Relaxed structures: GeSi7

Biaxial strain was applied to GeSi7 in the (0001) plane. Positive strain is tensile. Indices refer to the conventional cell of the ordered crystal (R3). On the cubic axes of the simpler crystal in which Si and Ge aren't told apart, (0001) is of the type {111}. The atoms and the rest of the lattice relaxed, so that the only stress is the imposed one.

GeSi7 (R3), -0.5% biaxial strain in the (0001) plane, relaxed in PBEsol (GPAW):
{"group": "R3", "cell": {"a": 9.364, "c": 5.765}, "sites": [["Ge", "3a", 0, 0, 0.2057], ["Si", "3a", 0, 0, 0.7885], ["Si", "9b", 0.0335, 0.7632, 0.269], ["Si", "9b", 0.0965, 0.4031, 0.3996]]}

GeSi7 (R3), -1% biaxial strain in the (0001) plane, relaxed in PBEsol (GPAW):
{"group": "R3", "cell": {"a": 9.317, "c": 5.782}, "sites": [["Ge", "3a", 0, 0, 0.2046], ["Si", "3a", 0, 0, 0.789], ["Si", "9b", 0.0328, 0.7626, 0.2696], ["Si", "9b", 0.0958, 0.4031, 0.3992]]}

GeSi7 (R3), -1.5% biaxial strain in the (0001) plane, other dimensions held, relaxed in PBEsol (GPAW):
{"group": "R3", "cell": {"a": 9.27, "c": 5.751}, "sites": [["Ge", "3a", 0, 0, 0.2052], ["Si", "3a", 0, 0, 0.7878], ["Si", "9b", 0.0326, 0.7624, 0.2694], ["Si", "9b", 0.0954, 0.4036, 0.3996]]}
